Crystal record: Ba4TeSe3 (Im-3m)

This crystal was derived from BaTe (Pm-3m) by replacing 75% of the Te by Se in an ordered pattern.

Method
Structure relaxed by HSE06 in the program VASP. Also run on that structure: RPA@r2SCAN (VASP). Relaxed separately: r2SCAN (VASP).

Computing times, on virtual CPUs of a shared Intel Xeon server
Method | k-points | One run
HSE06 (VASP) | 3×3×3 | not given
r2SCAN (VASP) | 5×5×5 | not given
MS2 (GPAW) | 5×5×5 | 2.9 min on 2 CPUs
MS-PBEl (VASP) | 5×5×5 | not given
PBEsol0 (VASP) | 3×3×3 | not given
RPA@r2SCAN (VASP) | n/a | not given
One run is the wall time to compute the 8-atom cell from scratch, at fixed geometry with those k-points, plus any analysis of its bands, orbitals and charges, which differs between methods. Semilocal runs correct the energies, forces and stresses of HSE06 (VASP) for a coarse k-mesh, and a single run's time leaves them out. The RPA's time for a cell covers about twenty starts of its program, on the primitive cell and several k-meshes, which count as one run.

A machine-learned potential finds that this structure, once disturbed, distorts and gains at least 198 meV per atom. Spin-orbit coupling is left out of the properties listed below, though the crystal holds Te. The RPA's numerical error is about 5 meV per atom in a crystal with a clear gap and 15 in one without, or at times three times that, so it doesn't resolve smaller differences.

Structure
The crystal is cubic (Im-3m). Its primitive cell in POSCAR format:
Ba4TeSe3
1.0
4.0385 4.0385 4.0385
-4.0385 4.0385 -4.0385
-4.0385 4.0385 4.0385
Se Te Ba
3 1 4
Direct
0.5 0 0
0.5 0.5 0.5
0 0 0.5
0 0.5 0
0 0 0
0 0.5 0.5
0.5 0 0.5
0.5 0.5 0

Stability
At 0 K, PBEsol in the program VASP finds it unstable, with imaginary vibration at the zone centre (down to 37i cm⁻¹).

Properties
Method | Band gap (eV) | Formation energy (eV/atom) | Volume per atom (Å³) | Harmonic-mean electron mass (m_e)
HSE06 | 1.87 | −2.022 | 32.93 | n/a
r2SCAN | 1.49 | −2.112 | 33.27 | 0.336
RPA@r2SCAN | n/a | −2.114 | n/a | n/a

In HSE06 the gap is direct in this ordered cell; the valence edge is mainly Se p and Te p; the conduction edge is mainly Ba d. Local-orbital LDA in the program PySCF disagrees on the band gap, giving 0.82 eV. The hybrid PBEsol0 in the program VASP disagrees on the band gap, giving 2.44 eV.